Relaxed structures: Pt2GeSi

In Pt2GeSi, one Ge atom in 8 was replaced by Ga or In. All runs used one cell of 32 atoms, in which the atoms and the lattice relaxed.

Ga substituting for Ge in Pt2GeSi (Pmc21), 1 in 8, relaxed in LDA:
32
Lattice="0 5.9836 -5.6146 0 -5.9875 -5.6187 -7.2501 -0.0019 -5.6166" pbc="T T T"
Pt -7.242 0.41 -14.056
Ge -5.438 0.963 -12.247
Pt -7.248 -0.421 -11.252
Pt -3.624 -0.413 -11.26
Pt -5.435 -2.701 -11.212
Pt -5.441 3.285 -11.21
Si -3.616 -3.966 -10.197
Si -3.626 1.996 -10.206
Ga -1.813 -0.958 -9.454
Ge -5.425 -0.965 -9.448
Ge -5.45 5.021 -9.446
Pt -3.632 -5.587 -8.452
Pt -7.243 0.399 -8.45
Pt -5.432 -3.284 -8.402
Pt -1.813 -3.308 -8.409
Pt -3.634 0.412 -8.439
Pt -5.444 2.702 -8.4
Pt -1.813 2.691 -8.412
Si -3.603 -1.991 -7.425
Si -0.022 -1.991 -7.425
Si -3.624 3.966 -7.388
Si -0.001 3.966 -7.388
Ge -1.813 -5.033 -6.637
Ge -1.813 0.949 -6.644
Ge -5.437 0.965 -6.631
Pt -1.813 -2.704 -5.599
Pt -3.627 -0.419 -5.636
Pt -1.813 3.28 -5.61
Pt -0.001 5.575 -5.642
Si 0.001 -3.988 -4.592
Si -0.009 2.022 -4.578
Ge -1.813 -0.966 -3.833

In substituting for Ge in Pt2GeSi (Pmc21), 1 in 8, relaxed in LDA:
32
Lattice="0 5.9982 -5.636 0 -6.0198 -5.6589 -7.2792 -0.0108 -5.6474" pbc="T T T"
Pt -7.178 0.455 -14.091
Si -7.266 3.944 -13.098
Ge -5.469 0.975 -12.297
Pt -3.69 -0.437 -11.391
Pt -7.229 5.572 -11.38
Pt -5.46 -2.731 -11.267
Pt -5.459 3.278 -11.256
Si -7.263 -4.03 -10.265
Si -3.613 -3.986 -10.253
Si -3.656 1.979 -10.253
Ge -5.438 -0.977 -9.508
In -1.82 -0.937 -9.514
Ge -5.481 5.032 -9.496
Pt -3.639 -5.626 -8.533
Pt -1.82 2.688 -8.466
Pt -1.82 -3.37 -8.407
Pt -5.412 -3.287 -8.447
Pt -3.741 0.466 -8.444
Pt -5.507 2.722 -8.436
Si -3.653 3.955 -7.451
Si -3.616 -2.025 -7.424
Si -0.024 -2.025 -7.424
Ge -1.82 -5.097 -6.67
Ge -1.82 0.913 -6.706
Ge -5.45 0.986 -6.65
Pt -3.638 -0.438 -5.656
Pt -0.002 -0.438 -5.656
Pt -1.82 3.221 -5.702
Pt -1.82 -2.752 -5.603
Si -0.027 2.034 -4.594
Ge -1.82 -0.978 -3.863
Pt -0.001 0.394 -2.874
